Relaxed structures: IrCo3Ag3Cu

In IrCo3Ag3Cu, one Ir atom in 4 was replaced by Zn, Rh or In. All runs used one cell of 32 atoms, in which the atoms and the lattice relaxed.

Zn substituting for Ir in IrCo3Ag3Cu (P-4m2), 1 in 4, spin-polarized, relaxed in PBEsol:
{"group": "I-4m2", "cell": {"a": 7.661, "c": 14.577}, "sites": [["Ag", "8g", 0.2461, 0.2461, 0], ["Ag", "8i", 0, 0.2453, 0.8676], ["Ag", "8i", 0, 0.2476, 0.3666], ["Co", "8h", 0.2491, 0.2509, 0.75], ["Co", "8i", 0, 0.2516, 0.6312], ["Co", "8i", 0, 0.2592, 0.1381], ["Cu", "2c", 0, 0.5, 0.25], ["Cu", "2d", 0, 0.5, 0.75], ["Cu", "4e", 0, 0, 0.2501], ["Ir", "2b", 0, 0, 0.5], ["Ir", "4f", 0, 0.5, 0.001], ["Zn", "2a", 0, 0, 0]]}

Rh substituting for Ir in IrCo3Ag3Cu (P-4m2), 1 in 4, spin-polarized, relaxed in PBEsol:
{"group": "I-4m2", "cell": {"a": 7.694, "c": 14.467}, "sites": [["Ag", "8g", 0.249, 0.249, 0], ["Ag", "8i", 0, 0.2487, 0.8663], ["Ag", "8i", 0, 0.2497, 0.3664], ["Co", "8h", 0.25, 0.25, 0.25], ["Co", "8i", 0, 0.2505, 0.6319], ["Co", "8i", 0, 0.2524, 0.1341], ["Cu", "2c", 0, 0.5, 0.25], ["Cu", "2d", 0, 0.5, 0.75], ["Cu", "4e", 0, 0, 0.2501], ["Ir", "2b", 0, 0, 0.5], ["Ir", "4f", 0, 0.5, 0.5003], ["Rh", "2a", 0, 0, 0]]}

In substituting for Ir in IrCo3Ag3Cu (P-4m2), 1 in 4, spin-polarized, relaxed in PBEsol:
{"group": "I-4m2", "cell": {"a": 7.737, "c": 14.51}, "sites": [["Ag", "8g", 0.2483, 0.2483, 0.5], ["Ag", "8i", 0, 0.246, 0.3649], ["Ag", "8i", 0, 0.2532, 0.8666], ["Co", "8h", 0.249, 0.251, 0.75], ["Co", "8i", 0, 0.2492, 0.6331], ["Co", "8i", 0, 0.2617, 0.1389], ["Cu", "2c", 0, 0.5, 0.25], ["Cu", "2d", 0, 0.5, 0.75], ["Cu", "4e", 0, 0, 0.2473], ["In", "2a", 0, 0, 0], ["Ir", "2b", 0, 0, 0.5], ["Ir", "4f", 0, 0.5, 0.0038]]}
